Relaxed structures: Si2CN4

In Si2CN4, every Si atom was replaced by Ge or Sn. Each began in the structure of Si2CN4, and the atoms and the lattice relaxed within its symmetry.

Si2CN4 (Aea2), relaxed in MS0 (VASP):
{"group": "Aea2", "cell": {"a": 5.458, "b": 13.909, "c": 4.846}, "sites": [["C", "4a", 0, 0, 0.0488], ["N", "8b", 0.0246, 0.0859, 0.0568], ["N", "8b", 0.1256, 0.2274, 0.6528], ["Si", "8b", 0.0962, 0.202, 0.9989]]}

Si2CN4 (Aea2), relaxed in optB88-vdW (CP2K):
{"group": "Aea2", "cell": {"a": 5.446, "b": 14.02, "c": 4.855}, "sites": [["C", "4a", 0, 0, 0.0518], ["N", "8b", 0.0133, 0.0864, 0.061], ["N", "8b", 0.1246, 0.2254, 0.6493], ["Si", "8b", 0.0939, 0.2012, 0.9967]]}

Ge2CN4 (Aea2), unstable to distortion according to a learned potential, relaxed in r2SCAN (our DFT code):
{"group": "Aea2", "cell": {"a": 5.662, "b": 14.279, "c": 5.094}, "sites": [["C", "4a", 0, 0, 0.0633], ["Ge", "8b", 0.0898, 0.1986, 0.9884], ["N", "8b", 0.0184, 0.4158, 0.577], ["N", "8b", 0.1193, 0.218, 0.6359]]}

Ge2CN4 (Aea2), unstable to distortion according to a learned potential, relaxed in PBEsol (our DFT code):
{"group": "Aea2", "cell": {"a": 5.68, "b": 14.326, "c": 5.1}, "sites": [["C", "4a", 0, 0, 0.0639], ["Ge", "8b", 0.0895, 0.1986, 0.9883], ["N", "8b", 0.0179, 0.4157, 0.5777], ["N", "8b", 0.1191, 0.2177, 0.635]]}

Ge2CN4 (Aea2), unstable to distortion according to a learned potential, relaxed in MS0 (VASP):
{"group": "Aea2", "cell": {"a": 5.64, "b": 14.09, "c": 5.066}, "sites": [["C", "4a", 0, 0, 0.0668], ["Ge", "8b", 0.0886, 0.1981, 0.9853], ["N", "8b", 0.0297, 0.4151, 0.5832], ["N", "8b", 0.1186, 0.2161, 0.631]]}

Ge2CN4 (Aea2), unstable to distortion according to a learned potential, relaxed in optB88-vdW (CP2K):
{"group": "Aea2", "cell": {"a": 5.641, "b": 14.248, "c": 5.12}, "sites": [["C", "4a", 0, 0, 0.071], ["Ge", "8b", 0.0855, 0.1964, 0.9829], ["N", "8b", 0.0408, 0.4158, 0.5884], ["N", "8b", 0.1153, 0.2129, 0.6261]]}

Sn2CN4 (Aea2), relaxed in r2SCAN (our DFT code):
{"group": "Aea2", "cell": {"a": 6.242, "b": 15.128, "c": 5.639}, "sites": [["C", "4a", 0, 0, 0.0753], ["N", "8b", 0.0331, 0.421, 0.5875], ["N", "8b", 0.1201, 0.2149, 0.6272], ["Sn", "8b", 0.0859, 0.1957, 0.9806]]}

Sn2CN4 (Aea2), relaxed in PBEsol (our DFT code):
{"group": "Aea2", "cell": {"a": 6.244, "b": 15.138, "c": 5.633}, "sites": [["C", "4a", 0, 0, 0.0759], ["N", "8b", 0.0337, 0.4207, 0.5889], ["N", "8b", 0.1187, 0.2136, 0.6255], ["Sn", "8b", 0.0857, 0.1957, 0.9806]]}

Sn2CN4 (Aea2), relaxed in MS0 (VASP):
{"group": "Aea2", "cell": {"a": 6.206, "b": 15.011, "c": 5.635}, "sites": [["C", "4a", 0, 0, 0.0782], ["N", "8b", 0.0506, 0.4217, 0.5917], ["N", "8b", 0.1188, 0.2113, 0.6228], ["Sn", "8b", 0.0813, 0.1942, 0.9793]]}

Sn2CN4 (Aea2), relaxed in optB88-vdW (CP2K):
{"group": "Aea2", "cell": {"a": 6.2, "b": 15.083, "c": 5.651}, "sites": [["C", "4a", 0, 0, 0.0859], ["N", "8b", 0.0545, 0.4218, 0.601], ["N", "8b", 0.116, 0.2093, 0.6152], ["Sn", "8b", 0.0799, 0.1924, 0.9738]]}

Ge2CN4 (Aea2), held on the lattice of Si2CN4, relaxed in r2SCAN (our DFT code):
{"group": "Aea2", "cell": {"a": 5.468, "b": 13.926, "c": 4.85}, "sites": [["C", "4a", 0, 0, 0.0846], ["Ge", "8b", 0.0808, 0.1945, 0.9799], ["N", "8b", 0.0532, 0.4158, 0.5988], ["N", "8b", 0.1101, 0.2082, 0.6119]]}

Ge2CN4 (Aea2), held on the lattice of Si2CN4, relaxed in PBEsol (our DFT code):
{"group": "Aea2", "cell": {"a": 5.501, "b": 13.971, "c": 4.865}, "sites": [["C", "4a", 0, 0, 0.0849], ["Ge", "8b", 0.0809, 0.1947, 0.9799], ["N", "8b", 0.052, 0.4156, 0.5996], ["N", "8b", 0.1099, 0.2078, 0.611]]}

Ge2CN4 (Aea2), held on the lattice of Si2CN4, relaxed in MS0 (VASP):
{"group": "Aea2", "cell": {"a": 5.458, "b": 13.909, "c": 4.846}, "sites": [["C", "4a", 0, 0, 0.0827], ["Ge", "8b", 0.0808, 0.1941, 0.9799], ["N", "8b", 0.0546, 0.4157, 0.5993], ["N", "8b", 0.1107, 0.2088, 0.6124]]}

Ge2CN4 (Aea2), held on the lattice of Si2CN4, relaxed in optB88-vdW (CP2K):
{"group": "Aea2", "cell": {"a": 5.445, "b": 14.02, "c": 4.855}, "sites": [["C", "4a", 0, 0, 0.0895], ["Ge", "8b", 0.0763, 0.1924, 0.9767], ["N", "8b", 0.0649, 0.4166, 0.6067], ["N", "8b", 0.1072, 0.2055, 0.6048]]}
